Relaxed structures: Ga5As2Sb3

In Ga5As2Sb3, one Sb atom in 9 (site 2 of 3) was replaced by Si, Sn or Te. All runs used one cell of 30 atoms, in which the atoms and the lattice relaxed.

Ga5As2Sb3 (Cm), relaxed in PBEsol (GPAW):
{"group": "Cm", "cell": {"a": 7.294, "b": 4.214, "c": 17.332, "beta": 98.05}, "sites": [["As", "2a", 0.3478, 0.5, 0.5438], ["As", "2a", 0.4528, 0, 0.3578], ["Ga", "2a", 0.0018, 0, 0.0055], ["Ga", "2a", 0.0986, 0.5, 0.7955], ["Ga", "2a", 0.1949, 0, 0.5849], ["Ga", "2a", 0.3, 0.5, 0.3996], ["Ga", "2a", 0.405, 0, 0.215], ["Sb", "2a", 0.0528, 0, 0.1586], ["Sb", "2a", 0.1496, 0.5, 0.9492], ["Sb", "2a", 0.2467, 0, 0.7401]]}

Si substituting for Sb (site 2 of 3) in Ga5As2Sb3 (Cm), 1 in 9, relaxed in PBEsol (GPAW) (doubtful):
30
Lattice="0.0002 7.2496 0.0195 6.2786 3.6249 0.039 -2.1725 -1.2543 -17.0346" pbc="T T T"
Sb -0.088 4.782 -16.08
Sb 4.098 4.786 -16.058
Sb 2.009 8.406 -16.058
Ga -0.199 4.718 -13.428
Ga 4.132 4.974 -13.409
Ga 2.188 8.34 -13.409
Sb -0.062 -0.034 -12.657
Sb 2.032 3.588 -12.637
Si 4.125 7.214 -12.565
Ga 4.147 7.227 -10.131
Ga -0.04 -0.022 -10.018
Ga 2.054 3.601 -9.999
As -0.059 2.4 -9.302
As 2.063 6.024 -9.283
As 4.142 9.623 -9.263
Ga -0.037 2.404 -6.838
Ga 2.067 6.026 -6.82
Ga 4.156 9.641 -6.799
As 2.054 1.19 -6.092
As -0.031 4.815 -6.084
As 4.15 4.809 -6.072
Ga 2.079 1.202 -3.637
Ga -0.01 4.827 -3.626
Ga 4.173 4.825 -3.617
Sb -0.021 -0.007 -2.669
Sb 2.076 3.611 -2.649
Sb 4.162 7.236 -2.634
Ga 2.095 3.628 -0.02
Ga 0.004 7.25 -0.02
Ga 4.192 7.253 -0.005

Sn substituting for Sb (site 2 of 3) in Ga5As2Sb3 (Cm), 1 in 9, relaxed in PBEsol (GPAW):
30
Lattice="-0.0182 7.3085 0.0164 6.3021 3.6385 0.0328 -2.1679 -1.2516 -17.1428" pbc="T T T"
Sb 2.01 1.179 -16.249
Sb -0.083 4.832 -16.247
Sb 4.121 4.8 -16.233
Ga -0.072 4.838 -13.603
Ga 4.156 4.87 -13.593
Ga 2.07 8.483 -13.593
Sb -0.06 -0.034 -12.714
Sb 2.035 3.614 -12.698
Sn 4.126 7.262 -12.663
Ga -0.032 -0.018 -10.052
Ga 4.168 7.286 -10.05
Ga 2.063 3.63 -10.036
As -0.043 2.415 -9.31
As 4.165 2.404 -9.293
As 2.056 6.066 -9.302
Ga -0.025 2.417 -6.841
Ga 4.176 2.419 -6.825
Ga 2.063 6.07 -6.829
As 4.164 4.849 -6.088
As -0.047 4.852 -6.116
As 2.056 8.5 -6.088
Ga -0.017 4.869 -3.656
Ga 4.19 4.863 -3.627
Ga 2.081 8.516 -3.627
Sb 2.067 3.637 -2.697
Sb -0.042 7.291 -2.697
Sb 4.169 7.286 -2.668
Ga 2.087 3.657 -0.064
Ga -0.015 7.298 -0.064
Ga 4.207 7.308 -0.033

Te substituting for Sb (site 2 of 3) in Ga5As2Sb3 (Cm), 1 in 9, relaxed in PBEsol (GPAW):
30
Lattice="0.0112 7.3336 -0.0036 6.3679 3.6765 -0.0071 -2.1083 -1.2172 -17.1258" pbc="T T T"
Sb 0.016 4.894 -16.301
Sb 4.268 4.915 -16.304
Sb 2.161 8.566 -16.304
Ga 2.071 1.264 -13.676
Ga 4.256 4.831 -13.68
Ga 0.071 4.926 -13.675
Sb 0.012 0.008 -12.668
Sb 2.139 3.677 -12.671
Te 4.259 7.344 -12.714
Ga 0.003 0.003 -10.001
Ga 2.13 3.671 -10.004
Ga 4.252 7.34 -9.933
As 0.021 2.446 -9.307
As 4.255 2.466 -9.311
As 2.122 6.11 -9.307
Ga 0.006 2.447 -6.817
Ga 2.134 6.117 -6.816
Ga 4.26 9.785 -6.824
As 2.132 1.231 -6.124
As 0.009 4.89 -6.125
As 4.258 4.901 -6.127
Ga 2.13 1.229 -3.66
Ga 0.01 4.891 -3.662
Ga 4.256 4.9 -3.663
Sb 0.01 0.005 -2.734
Sb 2.136 3.676 -2.737
Sb 4.261 7.345 -2.736
Ga 0 0.009 -0.1
Ga 2.134 3.665 -0.104
Ga 4.246 7.336 -0.105
